Relaxed structures: GaTiTaO6

One point defect at a time was put into GaTiTaO6: O vacancy (site 2 of 3); Ga-on-Ti antisite. The perfect cell has 36 atoms. Its lattice was held, and the atoms relaxed.

A neutral O vacancy (site 2 of 3) in GaTiTaO6 (P42nm), 36-atom cell, relaxed in PBE (VASP):
35
Lattice="-4.6824 4.6824 0 -4.6824 -4.6824 0 4.6824 0 9.0654" pbc="T T T"
O -3.277 -3.265 0.006
O -6.114 -1.358 0.011
O -1.417 -1.406 0.006
O -3.325 1.431 0.011
Ga -2.399 -2.284 1.532
O -3.805 -0.878 1.47
O -5.643 0.961 1.519
O -0.951 0.951 1.509
Ga -2.372 2.372 1.568
O -3.777 3.777 1.588
Ta -4.758 0.075 2.916
Ta -0.082 0.082 2.987
O -3.346 -3.146 3.084
O -6.053 -1.42 3.099
O -1.536 -1.337 3.084
O -3.262 1.37 3.099
O -5.646 0.963 4.428
Ti -2.23 -2.452 4.54
O 0.922 -0.922 4.507
O -0.94 0.94 4.554
Ti -2.395 2.395 4.604
Ga -4.197 -0.486 5.717
O -1.456 -1.425 6.047
Ga -0.006 0.006 6.005
O 1.425 1.456 6.047
O -3.247 1.439 6.05
O -1.439 3.247 6.05
Ta -2.28 -2.402 7.604
O -3.747 -0.936 7.602
O 0.911 -0.911 7.562
O -0.915 0.915 7.561
Ta -2.308 2.308 7.561
O -0.936 -3.747 7.715
Ti -4.66 -0.022 8.975
Ti 0.041 -0.041 8.974

A neutral Ga-on-Ti antisite in GaTiTaO6 (P42nm), 36-atom cell, relaxed in PBE (VASP):
36
Lattice="-4.6824 4.6824 0 -4.6824 -4.6824 0 4.6824 0 9.0654" pbc="T T T"
Ti -4.682 0 0.032
Ti 0 0 0.007
Ga -2.341 -2.341 1.543
O -3.776 -0.906 1.501
O -5.589 0.906 1.501
O -0.91 0.91 1.487
Ga -2.341 2.341 1.495
O -3.772 3.772 1.487
O -3.271 -3.271 3.007
O -6.111 -1.429 3.033
O -1.411 -1.411 3.007
Ta 0 0 3.032
O -3.253 1.429 3.033
Ta -4.682 0 3.063
Ga -2.341 -2.341 4.5
O -3.753 -0.929 4.52
O 0.94 -0.94 4.512
O -5.612 0.929 4.52
O -0.94 0.94 4.512
Ti -2.341 2.341 4.517
O -3.25 1.433 6.032
O -1.433 3.25 6.032
O -1.402 -1.402 6.07
Ga -4.682 0 6.05
Ga 0 0 6.069
O 1.402 1.402 6.07
Ta -2.341 -2.341 7.504
O -0.914 -3.769 7.579
O -3.769 -0.914 7.579
O 0.924 -0.924 7.595
O -0.924 0.924 7.595
Ta -2.341 2.341 7.557
O -1.408 -1.408 9.048
O 1.408 1.408 9.048
O -3.276 1.406 9.052
O -1.406 3.276 9.052
